Relaxed structures: CeO2

A uniaxial stress strained CeO2 along [001]. Positive strain is tensile. The atoms and the rest of the lattice relaxed, so that the only stress is the imposed one.

CeO2 (Fm-3m), relaxed in SOGGA (VASP):
{"group": "Fm-3m", "cell": {"a": 5.383}, "sites": [["Ce", "4a", 0, 0, 0], ["O", "8c", 0.25, 0.25, 0.25]]}

CeO2 (Fm-3m), relaxed in revTPSS (VASP):
{"group": "Fm-3m", "cell": {"a": 5.438}, "sites": [["Ce", "4a", 0, 0, 0], ["O", "8c", 0.25, 0.25, 0.25]]}

CeO2 (Fm-3m), -1.5% uniaxial strain along [001], relaxed in r2SCAN (VASP):
{"group": "I4/mmm", "cell": {"a": 3.856, "c": 5.354}, "sites": [["Ce", "2a", 0, 0, 0], ["O", "4d", 0, 0.5, 0.25]]}

CeO2 (Fm-3m), -1.5% uniaxial strain along [001], relaxed in PBEsol (VASP):
{"group": "I4/mmm", "cell": {"a": 3.831, "c": 5.317}, "sites": [["Ce", "2a", 0, 0, 0], ["O", "4d", 0, 0.5, 0.25]]}

CeO2 (Fm-3m), -1.5% uniaxial strain along [001], relaxed in SOGGA (VASP):
{"group": "I4/mmm", "cell": {"a": 3.82, "c": 5.302}, "sites": [["Ce", "2a", 0, 0, 0], ["O", "4d", 0, 0.5, 0.25]]}

CeO2 (Fm-3m), -1.5% uniaxial strain along [001], relaxed in revTPSS (VASP):
{"group": "I4/mmm", "cell": {"a": 3.859, "c": 5.356}, "sites": [["Ce", "2a", 0, 0, 0], ["O", "4d", 0, 0.5, 0.25]]}

CeO2 (Fm-3m), -0.75% uniaxial strain along [001], relaxed in r2SCAN (VASP):
{"group": "I4/mmm", "cell": {"a": 3.85, "c": 5.394}, "sites": [["Ce", "2a", 0, 0, 0], ["O", "4d", 0, 0.5, 0.25]]}

CeO2 (Fm-3m), -0.75% uniaxial strain along [001], relaxed in PBEsol (VASP):
{"group": "I4/mmm", "cell": {"a": 3.824, "c": 5.357}, "sites": [["Ce", "2a", 0, 0, 0], ["O", "4d", 0, 0.5, 0.25]]}

CeO2 (Fm-3m), -0.75% uniaxial strain along [001], relaxed in SOGGA (VASP):
{"group": "I4/mmm", "cell": {"a": 3.813, "c": 5.343}, "sites": [["Ce", "2a", 0, 0, 0], ["O", "4d", 0, 0.5, 0.25]]}

CeO2 (Fm-3m), -0.75% uniaxial strain along [001], relaxed in revTPSS (VASP):
{"group": "I4/mmm", "cell": {"a": 3.852, "c": 5.397}, "sites": [["Ce", "2a", 0, 0, 0], ["O", "4d", 0, 0.5, 0.25]]}

CeO2 (Fm-3m), +0.75% uniaxial strain along [001], relaxed in r2SCAN (VASP):
{"group": "I4/mmm", "cell": {"a": 3.837, "c": 5.476}, "sites": [["Ce", "2a", 0, 0, 0], ["O", "4d", 0, 0.5, 0.25]]}

CeO2 (Fm-3m), +0.75% uniaxial strain along [001], relaxed in PBEsol (VASP):
{"group": "I4/mmm", "cell": {"a": 3.81, "c": 5.438}, "sites": [["Ce", "2a", 0, 0, 0], ["O", "4d", 0, 0.5, 0.25]]}

CeO2 (Fm-3m), +0.75% uniaxial strain along [001], relaxed in SOGGA (VASP):
{"group": "I4/mmm", "cell": {"a": 3.8, "c": 5.423}, "sites": [["Ce", "2a", 0, 0, 0], ["O", "4d", 0, 0.5, 0.25]]}

CeO2 (Fm-3m), +0.75% uniaxial strain along [001], relaxed in revTPSS (VASP):
{"group": "I4/mmm", "cell": {"a": 3.839, "c": 5.479}, "sites": [["Ce", "2a", 0, 0, 0], ["O", "4d", 0, 0.5, 0.25]]}

CeO2 (Fm-3m), +1.5% uniaxial strain along [001], relaxed in r2SCAN (VASP):
{"group": "I4/mmm", "cell": {"a": 3.83, "c": 5.517}, "sites": [["Ce", "2a", 0, 0, 0], ["O", "4d", 0, 0.5, 0.25]]}

CeO2 (Fm-3m), +1.5% uniaxial strain along [001], relaxed in PBEsol (VASP):
{"group": "I4/mmm", "cell": {"a": 3.804, "c": 5.479}, "sites": [["Ce", "2a", 0, 0, 0], ["O", "4d", 0, 0.5, 0.25]]}

CeO2 (Fm-3m), +1.5% uniaxial strain along [001], relaxed in SOGGA (VASP):
{"group": "I4/mmm", "cell": {"a": 3.793, "c": 5.464}, "sites": [["Ce", "2a", 0, 0, 0], ["O", "4d", 0, 0.5, 0.25]]}

CeO2 (Fm-3m), +1.5% uniaxial strain along [001], relaxed in revTPSS (VASP):
{"group": "I4/mmm", "cell": {"a": 3.832, "c": 5.519}, "sites": [["Ce", "2a", 0, 0, 0], ["O", "4d", 0, 0.5, 0.25]]}

CeO2 (Fm-3m), +1.5% uniaxial strain along [001], other dimensions held, relaxed in r2SCAN (VASP):
{"group": "I4/mmm", "cell": {"a": 3.843, "c": 5.517}, "sites": [["Ce", "2a", 0, 0, 0], ["O", "4d", 0, 0.5, 0.25]]}

CeO2 (Fm-3m), +1.5% uniaxial strain along [001], other dimensions held, relaxed in PBEsol (VASP):
{"group": "I4/mmm", "cell": {"a": 3.817, "c": 5.479}, "sites": [["Ce", "2a", 0, 0, 0], ["O", "4d", 0, 0.5, 0.25]]}

CeO2 (Fm-3m), +1.5% uniaxial strain along [001], other dimensions held, relaxed in SOGGA (VASP):
{"group": "I4/mmm", "cell": {"a": 3.806, "c": 5.464}, "sites": [["Ce", "2a", 0, 0, 0], ["O", "4d", 0, 0.5, 0.25]]}

CeO2 (Fm-3m), +1.5% uniaxial strain along [001], other dimensions held, relaxed in revTPSS (VASP):
{"group": "I4/mmm", "cell": {"a": 3.845, "c": 5.519}, "sites": [["Ce", "2a", 0, 0, 0], ["O", "4d", 0, 0.5, 0.25]]}
